Computed properties of AgSbI4 (P3m1)

The starting structure is that of CrI2 (P6_3mc), with Cr replaced by equal parts of Ag and Sb in one ordered arrangement.

Method
We optimised the atoms and lattice with plane-wave PBE+D3(BJ) in our DFT code, keeping the symmetry. For comparison we relaxed it with LDA (VASP).

Computing times, on virtual CPUs of a shared Intel Xeon (Granite Rapids) server
Method | k-points | One run
PBE+D3(BJ) (our DFT code) | 9×9×3 | 1.7 min on 1 CPU
LDA (VASP) | 9×9×3 | not given
r2SCAN+rVV10 (VASP) | 9×9×3 | not given
One run is the wall time to compute the 6-atom cell from scratch, at fixed geometry with those k-points, plus any analysis of its bands, orbitals and charges, which differs between methods.

The density of states is a broadened average over interpolated bands, and can be 20% or more from the value at the Fermi level itself. The orbitals' densities at the program's own Fermi level add up to more than the PBE+D3(BJ) density of states. Two such values in three are over 10% too low, and some by half. The formation energy's elemental references include the I2 molecule.

Structure
data_AgSbI4
_symmetry_space_group_name_H-M 'P3m1'
_symmetry_Int_Tables_number 156
_cell_length_a 4.33
_cell_length_b 4.33
_cell_length_c 12.374
_cell_angle_alpha 90
_cell_angle_beta 90
_cell_angle_gamma 120
loop_
_atom_site_label
_atom_site_fract_x
_atom_site_fract_y
_atom_site_fract_z
Ag1 0.3333 0.6667 0.1219
Sb1 0.6667 0.3333 0.6235
I1 0 0 0.9827
I2 0 0 0.4718
I3 0.6667 0.3333 0.2494
I4 0.3333 0.6667 0.7727

Stability
At 0 K, PBE+D3(BJ) finds no imaginary vibration at the zone centre.

Properties
Property | PBE+D3(BJ) | LDA
Formation energy (eV/atom) | −0.404 | −0.461
Volume per atom (Å³) | 33.49 | 31.91
Bulk modulus (GPa) | 30 | n/a
Density of states at E_F (states/eV per atom) | 0.23 | 0.18
Shear modulus (GPa) | 3 | n/a
Highest phonon at Γ (cm⁻¹) | 164 | n/a

It has no band gap in PBE+D3(BJ).